Computed properties of Ca2Pb3Sn3 (P-4m2)

Ca2Pb3Sn3 was built from Ca2Pb3Si3 (P-4m2; itself made from NaPb3 by substitution) by replacing Si by Sn.

How was it computed?
PBEsol: plane-wave DFT (GPAW), gave the structure
PET-MAD-S 1.6: machine-learned potential, relaxed for itself

Computing times, on virtual CPUs of a shared server
Method | k-points | One run
PBEsol (GPAW) | 8×8×4 | 2.7 min on 4 CPUs
r2SCAN+D3(BJ) (VASP) | 8×8×4 | not given
PET-MAD-S 1.6 | n/a | under 1 s on 1 CPU
One run is the wall time to compute the 8-atom cell from scratch, at fixed geometry with those k-points, plus any analysis of its bands, orbitals and charges, which differs between methods.

The density of states is a broadened average over interpolated bands, and can be 20% or more from the value at the Fermi level itself.

Where are the atoms?
{"space_group": "P-4m2 (No. 115)", "abc_angstrom": [4.774, 4.774, 9.553], "angles": [90, 90, 90], "sites": [["Sn", "2g", 0.5, 0, 0.2531], ["Sn", "1c", 0.5, 0.5, 0.5], ["Ca", "1a", 0, 0, 0], ["Ca", "1d", 0, 0, 0.5], ["Pb", "1b", 0.5, 0.5, 0], ["Pb", "2g", 0, 0.5, 0.2526]]}

What is known of its stability?
At 0 K, PET-MAD-S 1.6 finds a vibration that is very soft or unstable.

What does the calculation predict?
Formation energy (eV/atom): PBEsol gives −0.408, PET-MAD-S 1.6 gives −0.367
Volume per atom (Å³): PBEsol gives 27.21, PET-MAD-S 1.6 gives 28.35
Density of states at E_F (states/eV per atom): PBEsol gives 0.37

It has no band gap in PBEsol, and the states at the Fermi level are mainly Sn p and Pb p.